Relaxed structures: CoPd5I2

In a sheet of CoPd5I2, every I atom was replaced by Cl or Br. Each began in the structure of CoPd5I2, and the atoms and the in-plane lattice relaxed within its symmetry.

A sheet of CoPd5I2, spin-polarized, relaxed in PBEsol (VASP):
8
Lattice="3.9581 0 0 0 3.9581 0 0 0 20.5705" pbc="T T F"
I 0 0 6.641
Pd 1.979 0 8.503
Pd 0 1.979 8.503
Pd 0 0 10.285
Co 1.979 1.979 10.285
Pd 1.979 0 12.068
Pd 0 1.979 12.068
I 0 0 13.929

A sheet of CoPd5Cl2, spin-polarized, relaxed in PBEsol (VASP):
8
Lattice="3.8405 0 0 0 3.8405 0 0 0 20.4475" pbc="T T F"
Cl 0 0 6.722
Pd 1.92 0 8.381
Pd 0 1.92 8.381
Pd 0 0 10.224
Co 1.92 1.92 10.224
Pd 1.92 0 12.066
Pd 0 1.92 12.066
Cl 0 0 13.725

A sheet of CoPd5Br2, spin-polarized, relaxed in PBEsol (VASP):
8
Lattice="3.8697 0 0 0 3.8697 0 0 0 20.5518" pbc="T T F"
Br 0 0 6.655
Pd 1.935 0 8.449
Pd 0 1.935 8.449
Pd 0 0 10.276
Co 1.935 1.935 10.276
Pd 1.935 0 12.103
Pd 0 1.935 12.103
Br 0 0 13.896

A sheet of CoPd5Br2, held on the lattice of CoPd5I2, spin-polarized, relaxed in PBEsol (VASP):
8
Lattice="3.9581 0 0 0 3.9581 0 0 0 20.5705" pbc="T T F"
Br 0 0 6.781
Pd 1.979 0 8.516
Pd 0 1.979 8.516
Pd 0 0 10.285
Co 1.979 1.979 10.285
Pd 1.979 0 12.055
Pd 0 1.979 12.055
Br 0 0 13.79
